Relaxed structures: Al5P4Sb

In Al5P4Sb, every Sb atom was replaced by As or Bi. Each began in the structure of Al5P4Sb, and the atoms and the lattice relaxed within its symmetry.

Al5P4As (I-4), held on the lattice of Al5P4Sb, relaxed in PBEsol (VASP):
{"group": "I-4", "cell": {"a": 8.849, "c": 5.607}, "sites": [["Al", "2d", 0, 0.5, 0.75], ["Al", "8g", 0.1024, 0.2044, 0.2426], ["As", "2b", 0, 0, 0.5], ["P", "8g", 0.0998, 0.6983, 0.0001]]}
